Sr3Sc2ZrO9 (P-3m1)

This crystal was built from Ba3Sc2HfO9 (P-3m1) by replacing Ba by Sr, then replacing Hf by Zr.

The geometry is from r2SCAN (VASP, 520 eV cutoff) under symmetry constraints. Values from PBEsol (GPAW) and the machine-learned potential SevenNet-0 follow a separate relaxation.

Computing times, on virtual CPUs of a shared Intel Xeon server
Method | k-points | One run
r2SCAN (VASP) | 6×6×4 | not given
r2SCAN (GPAW) | 6×6×4 | 11 min on 8 CPUs
PBEsol (GPAW) | 6×6×4 | 5.4 min on 6 CPUs
SCAN+rVV10 (VASP) | 6×6×4 | not given
SevenNet-0 | n/a | under 1 s on 1 CPU
One run is the wall time to compute the 15-atom cell from scratch, at fixed geometry with those k-points, plus any analysis of its bands, orbitals and charges, which differs between methods.

A machine-learned potential finds that this structure, once disturbed, distorts and gains at least 18 meV per atom. The density of states is a broadened average over interpolated bands, and can be 20% or more from the value at the Fermi level itself.

data_Sr3Sc2ZrO9
_symmetry_space_group_name_H-M 'P-3m1'
_symmetry_Int_Tables_number 164
_cell_length_a 5.832
_cell_length_b 5.832
_cell_length_c 7.163
_cell_angle_alpha 90
_cell_angle_beta 90
_cell_angle_gamma 120
loop_
_atom_site_label
_atom_site_fract_x
_atom_site_fract_y
_atom_site_fract_z
O1 0 0.5 0
O2 0.332 0.166 0.3321
Sc1 0.6667 0.3333 0.1666
Sr1 0 0 0
Sr2 0.3333 0.6667 0.3216
Zr1 0 0 0.5

Property | r2SCAN | PBEsol | SevenNet-0
Formation energy (eV/atom) | −3.221 | −3.002 | −2.950
Volume per atom (Å³) | 14.07 | 13.77 | 14.38
Density of states within 0.4 eV of E_F (states/eV per atom) | 0.72 | 0.73 | n/a

It has no band gap in r2SCAN, and the states at the Fermi level are mainly O p. The hybrid HSE06 in the program VASP has no result, as it failed a test of convergence.

At 0 K, SevenNet-0 finds it unstable, with imaginary vibration at the zone centre (down to 133i cm⁻¹).